Computed properties of Ba3Pd3Zn3Ga2Si (Cm)

This crystal was modelled from BaPdZnGa (R3m) by replacing 33.3% of the Ga by Si in an ordered pattern.

Method
The DFT code relaxed the cell in r2SCAN, with the DFT code's soft PAW datasets, plane waves to 500 eV, Gaussian smearing of 0.1 eV. A copy was also relaxed with the hybrid HSE06, PBEsol and the machine-learned potential PET-OMAD-S.

Computing times, on virtual CPUs of a shared AMD EPYC server
Method | k-points | One run
r2SCAN | 6×6×6 | 4.7 min on 2 CPUs
PBEsol | 6×6×6 | 3.9 min on 1 CPU
r2SCAN+SOC | 6×6×6 | 6.7 min on 6 CPUs
HSE06 | 6×6×6 | 4.1 min on 16 CPUs
PET-OMAD-S | n/a | under 1 s on 1 CPU
One run is the wall time to compute the 12-atom cell from scratch, at fixed geometry with those k-points, plus any analysis of its bands, orbitals and charges, which differs between methods.

HSE06 tends to make a metal's bands too wide and its moments too large, so a GGA is often nearer to measurement. The density of states is a broadened average over interpolated bands, and can be 20% or more from the value at the Fermi level itself.

Properties
Property | r2SCAN | HSE06 | PBEsol | PET-OMAD-S
Formation energy (eV/atom) | −0.531 | −0.569 | −0.496 | −0.493
Volume per atom (Å³) | 24.24 | 24.66 | 23.50 | 23.51
Bulk modulus (GPa) | n/a | n/a | 57 | 51
Density of states within 0.4 eV of E_F (states/eV per atom) | 0.56 | 0.46 | 0.60 | n/a

It has no band gap in r2SCAN. It has none in HSE06 either.

Stability
At 0 K, r2SCAN finds no imaginary vibration at the zone centre.

Structure
The crystal is monoclinic (Cm). Its primitive cell in extended XYZ format, in Å:
12
Lattice="-2.198 1.269 5.7821 4.3946 -2.5372 5.7814 0.0078 7.6259 0.0003" pbc="T T T"
Zn 0.028 0.012 3.261
Zn 2.203 1.243 9.043
Zn 2.178 3.83 3.253
Si 2.201 3.816 8.21
Ga 0 0.002 8.407
Ga 0.001 2.54 2.626
Pd -0.067 5.125 2.522
Pd 2.205 6.268 8.327
Pd 0.08 2.587 8.327
Ba 4.388 5.071 5.775
Ba 2.207 1.295 5.775
Ba 0 5.087 5.773